Relaxed structures: Ti4AuAg

One point defect at a time was put into Ti4AuAg: Ti vacancy (next to 4 Ag and 8 Ti); Ag-on-Ti antisite (next to 4 Ag and 8 Ti); Ti-on-Au antisite. The perfect cell has 24 atoms. Its lattice was held, and the atoms relaxed.

Ti4AuAg (P4/mmm), relaxed in PBEsol (VASP):
{"group": "P4/mmm", "cell": {"a": 2.937, "c": 11.506}, "sites": [["Ag", "1a", 0, 0, 0], ["Au", "1d", 0.5, 0.5, 0.5], ["Ti", "2g", 0, 0, 0.3322], ["Ti", "2h", 0.5, 0.5, 0.1723]]}

A neutral Ti vacancy (next to 4 Ag and 8 Ti) in Ti4AuAg (P4/mmm), 24-atom cell, relaxed in r2SCAN (VASP):
{"group": "I4mm", "cell": {"a": 5.962, "c": 23.026}, "sites": [["Ag", "8c", 0.2433, 0.2433, 0.2534], ["Au", "2a", 0, 0, 0.4941], ["Au", "2a", 0, 0, 0.9948], ["Au", "4b", 0, 0.5, 0.003], ["Ti", "2a", 0, 0, 0.1629], ["Ti", "2a", 0, 0, 0.6666], ["Ti", "2a", 0, 0, 0.8358], ["Ti", "4b", 0, 0.5, 0.1641], ["Ti", "4b", 0, 0.5, 0.3353], ["Ti", "8c", 0.249, 0.249, 0.4144], ["Ti", "8c", 0.2491, 0.2491, 0.5834]]}

A neutral Ti vacancy (next to 4 Ag and 8 Ti) in Ti4AuAg (P4/mmm), 24-atom cell, relaxed in PBEsol (VASP):
{"group": "I4mm", "cell": {"a": 5.874, "c": 23.013}, "sites": [["Ag", "8c", 0.2431, 0.2431, 0.2533], ["Au", "2a", 0, 0, 0.4935], ["Au", "2a", 0, 0, 0.9963], ["Au", "4b", 0, 0.5, 0.0025], ["Ti", "2a", 0, 0, 0.1629], ["Ti", "2a", 0, 0, 0.667], ["Ti", "2a", 0, 0, 0.8352], ["Ti", "4b", 0, 0.5, 0.1643], ["Ti", "4b", 0, 0.5, 0.3353], ["Ti", "8c", 0.2482, 0.2482, 0.5837], ["Ti", "8c", 0.2495, 0.2495, 0.9143]]}

A neutral Ag-on-Ti antisite (next to 4 Ag and 8 Ti) in Ti4AuAg (P4/mmm), 24-atom cell, relaxed in r2SCAN (VASP):
{"group": "I4mm", "cell": {"a": 5.962, "c": 23.026}, "sites": [["Ag", "2a", 0, 0, 0.3333], ["Ag", "8c", 0.2486, 0.2486, 0.7498], ["Au", "2a", 0, 0, 0.4987], ["Au", "2a", 0, 0, 0.9978], ["Au", "4b", 0, 0.5, 0.0033], ["Ti", "2a", 0, 0, 0.1635], ["Ti", "2a", 0, 0, 0.6645], ["Ti", "2a", 0, 0, 0.8368], ["Ti", "4b", 0, 0.5, 0.1629], ["Ti", "4b", 0, 0.5, 0.3359], ["Ti", "8c", 0.2497, 0.2497, 0.9171], ["Ti", "8c", 0.2498, 0.2498, 0.0835]]}

A neutral Ag-on-Ti antisite (next to 4 Ag and 8 Ti) in Ti4AuAg (P4/mmm), 24-atom cell, relaxed in PBEsol (VASP):
{"group": "I4mm", "cell": {"a": 5.874, "c": 23.013}, "sites": [["Ag", "2a", 0, 0, 0.3338], ["Ag", "8c", 0.2496, 0.2496, 0.7498], ["Au", "2a", 0, 0, 0.0009], ["Au", "2a", 0, 0, 0.4974], ["Au", "4b", 0, 0.5, 0.0024], ["Ti", "2a", 0, 0, 0.1631], ["Ti", "2a", 0, 0, 0.6652], ["Ti", "2a", 0, 0, 0.836], ["Ti", "4b", 0, 0.5, 0.163], ["Ti", "4b", 0, 0.5, 0.3357], ["Ti", "8c", 0.2473, 0.2473, 0.9168], ["Ti", "8c", 0.2486, 0.2486, 0.5839]]}

A neutral Ti-on-Au antisite in Ti4AuAg (P4/mmm), 24-atom cell, relaxed in r2SCAN (VASP):
{"group": "I4/mmm", "cell": {"a": 5.962, "c": 23.026}, "sites": [["Ag", "8f", 0.25, 0.25, 0.25], ["Au", "2a", 0, 0, 0], ["Au", "4c", 0, 0.5, 0], ["Ti", "2b", 0, 0, 0.5], ["Ti", "4e", 0, 0, 0.164], ["Ti", "4e", 0, 0, 0.3377], ["Ti", "8g", 0, 0.5, 0.1645], ["Ti", "16m", 0.2478, 0.2478, 0.4165]]}

A neutral Ti-on-Au antisite in Ti4AuAg (P4/mmm), 24-atom cell, relaxed in PBEsol (VASP):
{"group": "I4/mmm", "cell": {"a": 5.874, "c": 23.013}, "sites": [["Ag", "8f", 0.25, 0.25, 0.25], ["Au", "2a", 0, 0, 0], ["Au", "4c", 0, 0.5, 0], ["Ti", "2b", 0, 0, 0.5], ["Ti", "4e", 0, 0, 0.164], ["Ti", "4e", 0, 0, 0.3376], ["Ti", "8g", 0, 0.5, 0.1643], ["Ti", "16m", 0.2478, 0.2478, 0.4164]]}
